Relaxed structures: Mn3AlB4

In Mn3AlB4, every Mn atom was replaced by Cr or Fe. Each began in the structure of Mn3AlB4, and the atoms and the lattice relaxed within its symmetry.

Cr3AlB4 (Pmmm), relaxed in PBEsol (VASP):
{"group": "Pmmm", "cell": {"a": 2.902, "b": 2.919, "c": 8.04}, "sites": [["Al", "1d", 0.5, 0, 0.5], ["B", "2s", 0.5, 0, 0.2233], ["B", "2t", 0.5, 0.5, 0.1077], ["Cr", "1a", 0, 0, 0], ["Cr", "2r", 0, 0.5, 0.2972]]}
